Relaxed structures: Mg2Hf2Pt3

In Mg2Hf2Pt3, one Mg atom in 8 (13-fold site) was replaced by Ag, Cd or Pb. All runs used one cell of 28 atoms, in which the atoms and the lattice relaxed.

Mg2Hf2Pt3 (R3m), relaxed in r2SCAN:
{"group": "R3m", "cell": {"a": 4.516, "c": 21.98}, "sites": [["Hf", "3a", 0, 0, 0.2433], ["Hf", "3a", 0, 0, 0.7486], ["Mg", "3a", 0, 0, 0.494], ["Mg", "3a", 0, 0, 0.9991], ["Pt", "3a", 0, 0, 0.3706], ["Pt", "3a", 0, 0, 0.6216], ["Pt", "3a", 0, 0, 0.8714]]}

Mg2Hf2Pt3 (R3m), relaxed in PBEsol:
{"group": "R3m", "cell": {"a": 4.499, "c": 21.849}, "sites": [["Hf", "3a", 0, 0, 0.2513], ["Hf", "3a", 0, 0, 0.757], ["Mg", "3a", 0, 0, 0.0001], ["Mg", "3a", 0, 0, 0.5064], ["Pt", "3a", 0, 0, 0.1281], ["Pt", "3a", 0, 0, 0.3784], ["Pt", "3a", 0, 0, 0.63]]}

Ag substituting for Mg (13-fold site) in Mg2Hf2Pt3 (R3m), 1 in 8, relaxed in r2SCAN:
{"group": "R3m", "cell": {"a": 9.044, "c": 21.97}, "sites": [["Ag", "3a", 0, 0, 0.9992], ["Hf", "3a", 0, 0, 0.2514], ["Hf", "3a", 0, 0, 0.7574], ["Hf", "9b", 0.0023, 0.5012, 0.7551], ["Hf", "9b", 0.1691, 0.3381, 0.5858], ["Mg", "3a", 0, 0, 0.5068], ["Mg", "9b", 0.1669, 0.3339, 0.3341], ["Mg", "9b", 0.1674, 0.3348, 0.839], ["Pt", "3a", 0, 0, 0.1298], ["Pt", "3a", 0, 0, 0.3797], ["Pt", "3a", 0, 0, 0.6294], ["Pt", "9b", 0.0013, 0.5006, 0.1293], ["Pt", "9b", 0.0065, 0.5032, 0.3793], ["Pt", "9b", 0.1702, 0.3405, 0.9613]]}

Ag substituting for Mg (13-fold site) in Mg2Hf2Pt3 (R3m), 1 in 8, relaxed in PBEsol:
{"group": "R3m", "cell": {"a": 9.008, "c": 21.833}, "sites": [["Ag", "3a", 0, 0, 0.9986], ["Hf", "3a", 0, 0, 0.2513], ["Hf", "3a", 0, 0, 0.7577], ["Hf", "9b", 0.0022, 0.5011, 0.7555], ["Hf", "9b", 0.1695, 0.339, 0.5858], ["Mg", "3a", 0, 0, 0.5073], ["Mg", "9b", 0.167, 0.334, 0.3333], ["Mg", "9b", 0.1675, 0.335, 0.8394], ["Pt", "3a", 0, 0, 0.1292], ["Pt", "3a", 0, 0, 0.3795], ["Pt", "3a", 0, 0, 0.6302], ["Pt", "9b", 0.0011, 0.5006, 0.1287], ["Pt", "9b", 0.0056, 0.5028, 0.3792], ["Pt", "9b", 0.1701, 0.3402, 0.9621]]}

Cd substituting for Mg (13-fold site) in Mg2Hf2Pt3 (R3m), 1 in 8, relaxed in r2SCAN:
{"group": "R3m", "cell": {"a": 9.054, "c": 21.993}, "sites": [["Cd", "3a", 0, 0, 0.9991], ["Hf", "3a", 0, 0, 0.2513], ["Hf", "3a", 0, 0, 0.7574], ["Hf", "9b", 0.0007, 0.5003, 0.7561], ["Hf", "9b", 0.1668, 0.3336, 0.5851], ["Mg", "3a", 0, 0, 0.5061], ["Mg", "9b", 0.1667, 0.3334, 0.3343], ["Mg", "9b", 0.167, 0.334, 0.8392], ["Pt", "3a", 0, 0, 0.1296], ["Pt", "3a", 0, 0, 0.379], ["Pt", "3a", 0, 0, 0.6295], ["Pt", "9b", 0.0012, 0.5006, 0.129], ["Pt", "9b", 0.0058, 0.5029, 0.3792], ["Pt", "9b", 0.1696, 0.3392, 0.9617]]}

Cd substituting for Mg (13-fold site) in Mg2Hf2Pt3 (R3m), 1 in 8, relaxed in PBEsol:
{"group": "R3m", "cell": {"a": 9.017, "c": 21.856}, "sites": [["Cd", "3a", 0, 0, 0.9985], ["Hf", "3a", 0, 0, 0.2511], ["Hf", "3a", 0, 0, 0.7578], ["Hf", "9b", 0.0007, 0.5004, 0.7564], ["Hf", "9b", 0.1671, 0.3342, 0.585], ["Mg", "3a", 0, 0, 0.5066], ["Mg", "9b", 0.1668, 0.3335, 0.3335], ["Mg", "9b", 0.1671, 0.3341, 0.8396], ["Pt", "3a", 0, 0, 0.129], ["Pt", "3a", 0, 0, 0.379], ["Pt", "3a", 0, 0, 0.6302], ["Pt", "9b", 0.0011, 0.5006, 0.1284], ["Pt", "9b", 0.0054, 0.5027, 0.3792], ["Pt", "9b", 0.1696, 0.3392, 0.9624]]}

Pb substituting for Mg (13-fold site) in Mg2Hf2Pt3 (R3m), 1 in 8, relaxed in r2SCAN:
{"group": "R3m", "cell": {"a": 9.09, "c": 22.07}, "sites": [["Hf", "3a", 0, 0, 0.2507], ["Hf", "3a", 0, 0, 0.7578], ["Hf", "9b", 0.0018, 0.5009, 0.2516], ["Hf", "9b", 0.1681, 0.3362, 0.0904], ["Mg", "3a", 0, 0, 0.5066], ["Mg", "9b", 0.0004, 0.5002, 0.0017], ["Mg", "9b", 0.1676, 0.3352, 0.8389], ["Pb", "3a", 0, 0, 0.9958], ["Pt", "3a", 0, 0, 0.1267], ["Pt", "3a", 0, 0, 0.3792], ["Pt", "3a", 0, 0, 0.6298], ["Pt", "9b", 0.0019, 0.5009, 0.1298], ["Pt", "9b", 0.0117, 0.5059, 0.3809], ["Pt", "9b", 0.1728, 0.3455, 0.9598]]}

Pb substituting for Mg (13-fold site) in Mg2Hf2Pt3 (R3m), 1 in 8, relaxed in PBEsol:
{"group": "R3m", "cell": {"a": 9.056, "c": 21.915}, "sites": [["Hf", "3a", 0, 0, 0.2505], ["Hf", "3a", 0, 0, 0.7583], ["Hf", "9b", 0.0021, 0.501, 0.2515], ["Hf", "9b", 0.168, 0.3359, 0.0907], ["Mg", "3a", 0, 0, 0.5069], ["Mg", "9b", 0.0001, 0.5001, 0.0009], ["Mg", "9b", 0.1675, 0.335, 0.8393], ["Pb", "3a", 0, 0, 0.9947], ["Pt", "3a", 0, 0, 0.1262], ["Pt", "3a", 0, 0, 0.379], ["Pt", "3a", 0, 0, 0.6305], ["Pt", "9b", 0.0018, 0.5009, 0.1291], ["Pt", "9b", 0.0112, 0.5056, 0.3808], ["Pt", "9b", 0.1729, 0.3457, 0.9607]]}
